Ga4Al4P5As3 (Pmm2)

The starting structure is that of GaAlP2 (P-4m2), with 3/8 of the P replaced by As in one ordered arrangement.

VASP relaxed the cell in r2SCAN, with PBE PAW potentials (Al, P, Ga_d, As), a 450 eV cutoff, Gaussian smearing of 0.02 eV. That geometry also served for the hybrid HSE06 (VASP). A copy was also relaxed with PBEsol (VASP).

Computing times, on virtual CPUs of a shared Intel Xeon server
Method | k-points | One run
r2SCAN (VASP) | 6×3×2 | 4.3 min on 2 CPUs
PBEsol (VASP) | 6×3×2 | 3.5 min on 1 CPU
M11-L (VASP) | 6×3×2 | 12 min on 4 CPUs
mBJ (VASP) | 6×3×2 | 5.4 min on 2 CPUs
PBE0 (VASP) | 4×2×1 | 3.5 min on 8 CPUs
HSE06 (VASP) | 4×2×1 | 4.3 min on 8 CPUs
One run is the wall time to compute the 16-atom cell from scratch, at fixed geometry with those k-points, plus any analysis of its bands, orbitals and charges, which differs between methods.

The formation energy's elemental references include orthorhombic P. Optical values are for the mean permittivity over polarisations, from direct transitions, broadened by 0.1 eV or more, and lack excitons, local fields and phonons. They have a k-mesh of their own (10×6×4), which can leave them a few per cent off. For HSE06 they come from the transitions of r2SCAN, all moved by the difference between the direct gaps, which can jump by a few tenths of an eV where that gap changes its k-point or its bands. The onset of absorption is not the band gap. In tests on known crystals, it was typically 23% too low in PBEsol and 8% too low in r2SCAN, but 9% too high with the hybrid HSE06.

Property | Method and value
Band gap (eV) | r2SCAN gives 1.74, HSE06 gives 2.11, PBEsol gives 1.30
Formation energy (eV/atom) | r2SCAN gives −0.589, PBEsol gives −0.434
Volume per atom (Å³) | r2SCAN gives 21.25, PBEsol gives 21.20
Onset of strong absorption (10 per μm), in eV | r2SCAN gives 2.97, HSE06 gives 3.37, PBEsol gives 2.49

In r2SCAN the gap is nearly direct; the valence edge is mainly As p and P p. PBE0 typically makes a semiconductor's gap 0.5 eV too wide. The hybrid PBE0 in the program VASP disagrees on the band gap, giving 2.73 eV.

At 0 K, PBEsol finds no imaginary vibration at the zone centre.

data_Ga4Al4P5As3
_symmetry_space_group_name_H-M 'Pmm2'
_symmetry_Int_Tables_number 25
_cell_length_a 3.92
_cell_length_b 7.84
_cell_length_c 11.061
_cell_angle_alpha 90
_cell_angle_beta 90
_cell_angle_gamma 90
loop_
_atom_site_label
_atom_site_fract_x
_atom_site_fract_y
_atom_site_fract_z
Al1 0.5 0.2506 0.7489
Al2 0.5 0.2561 0.2533
P1 0.5 0 0.8705
P2 0 0.2517 0.6277
P3 0.5 0.5 0.8699
P4 0.5 0.5 0.3796
Ga1 0 0 0.9933
Ga2 0 0 0.5086
Ga3 0 0.5 0.991
Ga4 0 0.5 0.5028
As1 0.5 0 0.3785
As2 0 0.2519 0.123